InCuNiSn (Pmn21)

This crystal was modelled from AgCuNiSn (Pmn21; itself made from Ag3Sn by substitution) by replacing Ag by In.

Method
PBE: plane-wave DFT (GPAW), gave the structure

Computing times, on virtual CPUs of a shared server
Method | k-points | One run
PBE (GPAW) | 8×8×6 | 3.4 min on 8 CPUs
One run is the wall time to compute the 8-atom cell from scratch, at fixed geometry with those k-points, plus any analysis of its bands, orbitals and charges, which differs between methods.

A machine-learned potential finds that this structure, once disturbed, distorts and gains at least 111 meV per atom. The density of states is a broadened average over interpolated bands, and can be 20% or more from the value at the Fermi level itself. The properties listed below are for a state with no moment on Ni.

Structure
The crystal is orthorhombic (Pmn21). Its primitive cell in JSON:
{"lattice_angstrom": [[4.2141, 0.0, 0.0], [0.0, 5.0775, 0.0], [0.0, 0.0, 6.6336]], "species": ["Ni", "Ni", "Cu", "Cu", "In", "In", "Sn", "Sn"], "fractional": [[0.5, 0.8866, 0.757], [0.0, 0.1134, 0.257], [0.0, 0.1893, 0.7451], [0.5, 0.8107, 0.2451], [0.5, 0.2877, 0.0138], [0.0, 0.7123, 0.5138], [0.0, 0.7313, 0.984], [0.5, 0.2687, 0.484]]}

Properties
Property | PBE
Formation energy (eV/atom) | 0.055
Volume per atom (Å³) | 17.74
Density of states at E_F (states/eV per atom) | 0.39

It has no band gap in PBE. Local-orbital LDA in the program SIESTA disagrees on the volume per atom, giving 16.18 Å³. The machine-learned potential MACE-MPA-0 has no result, as it relaxes the crystal to another structure.

Stability
In PBE it is unstable against its elements.